Li3Sn2Bi2 (C2/m)

Li3Sn2Bi2 was built from Li3In2Bi2 (C2/m; itself made from Ni3Sn4 by substitution) by replacing In by Sn.

Structure relaxed by PBEsol in the program GPAW. Relaxed separately: the machine-learned potential PET-MAD-S 1.6.

Computing times, on virtual CPUs of a shared server
Method | k-points | One run
PBEsol (GPAW) | 9×9×7 | 2.3 min on 8 CPUs
r2SCAN (GPAW) | 9×9×7 | 6.3 min on 8 CPUs
PET-MAD-S 1.6 | n/a | under 1 s on 1 CPU
One run is the wall time to compute the 7-atom cell from scratch, at fixed geometry with those k-points, plus any analysis of its bands, orbitals and charges, which differs between methods.

The density of states is a broadened average over interpolated bands, and can be 20% or more from the value at the Fermi level itself.

The crystal is monoclinic (C2/m). Its primitive cell in JSON:
{"lattice_angstrom": [[6.3407, -2.3141, -0.2424], [6.3407, 2.3141, -0.2424], [-1.5879, 0.0, 5.583]], "species": ["Li", "Li", "Li", "Sn", "Sn", "Bi", "Bi"], "fractional": [[0.0, 0.0, 0.0], [0.7905, 0.7905, 0.6526], [0.2095, 0.2095, 0.3474], [0.8021, 0.8021, 0.1699], [0.1979, 0.1979, 0.8301], [0.5639, 0.5639, 0.3023], [0.4361, 0.4361, 0.6977]]}

Property | PBEsol | PET-MAD-S 1.6
Formation energy (eV/atom) | −0.211 | −0.198
Volume per atom (Å³) | 23.15 | 25.62
Bulk modulus (GPa) | n/a | 10
Density of states at E_F (states/eV per atom) | 0.39 | n/a

It has no band gap in PBEsol, and the states at the Fermi level are mainly Bi p and Sn p.

At 0 K, PET-MAD-S 1.6 finds it unstable, with imaginary vibration at the zone centre (down to 89i cm⁻¹).